Monoclinic BeGeAsP from first principles

BeGeAsP was modelled from BeGeAs2 (R3m; itself made from AlAs by substitution) by replacing 50% of the As by P in an ordered pattern.

PBE: plane-wave DFT (GPAW), gave the structure
PET-OMat-S: machine-learned potential, relaxed for itself

Computing times, on virtual CPUs of a shared server
Method | k-points | One run
PBE (GPAW) | 9×6×6 | 75 s on 2 CPUs
r2SCAN (GPAW) | 9×6×6 | 3.4 min on 2 CPUs
PET-OMat-S | n/a | under 1 s on 1 CPU
One run is the wall time to compute the 8-atom cell from scratch, at fixed geometry with those k-points, plus any analysis of its bands, orbitals and charges, which differs between methods.

The density of states is a broadened average over interpolated bands, and can be 20% or more from the value at the Fermi level itself. The formation energy's elemental references include orthorhombic P.

Monoclinic, Pm (No. 6), with a = 6.539 Å, b = 3.782 Å, c = 6.557 Å, β = 109.6°
Be 1b (0.966, 1/2, 0.497), 1a (0.987, 0, 0.986)
Ge 1a (0.523, 0, 0.503), 1b (0.522, 1/2, 0.012)
P 1a (0.899, 0, 0.633), 1a (0.352, 0, 0.117)
As 1b (0.912, 1/2, 0.138), 1b (0.340, 1/2, 0.614)

Property | PBE | PET-OMat-S
Formation energy (eV/atom) | −0.170 | −0.167
Volume per atom (Å³) | 19.10 | 19.02
Bulk modulus (GPa) | n/a | 71
Density of states within 0.4 eV of E_F (states/eV per atom) | 0.07 | n/a

It has no band gap in PBE.

At 0 K, PET-OMat-S finds no imaginary vibration in a supercell of 64 atoms. Its PBE energy of mixing from BeGeAs2 and BeGeP2 in the R3m structure is +8 meV/atom.